Relaxed structures: Mo2SSe3

In Mo2SSe3, one Se atom in 12 (site 2 of 3) was replaced by As or Sb. All runs used one cell of 24 atoms, in which the atoms and the lattice relaxed.

As substituting for Se (site 2 of 3) in Mo2SSe3 (P3m1), 1 in 12, relaxed in PBE+D3(BJ) (VASP):
{"group": "P3m1", "cell": {"a": 6.502, "c": 12.372}, "sites": [["As", "1a", 0, 0, 0.6088], ["Mo", "1a", 0, 0, 0.259], ["Mo", "1c", "2/3", "1/3", 0.7445], ["Mo", "3d", 0.0003, 0.5001, 0.2604], ["Mo", "3d", 0.1665, 0.333, 0.745], ["S", "1c", "2/3", "1/3", 0.3819], ["S", "3d", 0.1654, 0.3308, 0.3821], ["Se", "1a", 0, 0, 0.8808], ["Se", "1c", "2/3", "1/3", 0.1228], ["Se", "3d", 0.0007, 0.5003, 0.6098], ["Se", "3d", 0.1671, 0.3341, 0.1222], ["Se", "3d", 0.5009, 0.0018, 0.8813]]}

Sb substituting for Se (site 2 of 3) in Mo2SSe3 (P3m1), 1 in 12, spin-polarized, relaxed in PBE+D3(BJ) (VASP):
{"group": "P3m1", "cell": {"a": 6.49, "c": 12.629}, "sites": [["Mo", "1a", 0, 0, 0.2564], ["Mo", "1c", "2/3", "1/3", 0.7494], ["Mo", "3d", 0.1662, 0.3324, 0.7515], ["Mo", "3d", 0.5002, 0.0004, 0.2566], ["S", "1c", "2/3", "1/3", 0.3772], ["S", "3d", 0.1667, 0.3333, 0.3765], ["Sb", "1a", 0, 0, 0.5903], ["Se", "1a", 0, 0, 0.8835], ["Se", "1c", "2/3", "1/3", 0.1218], ["Se", "3d", 0.1667, 0.3334, 0.1217], ["Se", "3d", 0.5003, 0.0006, 0.8843], ["Se", "3d", 0.5003, 0.0007, 0.6165]]}
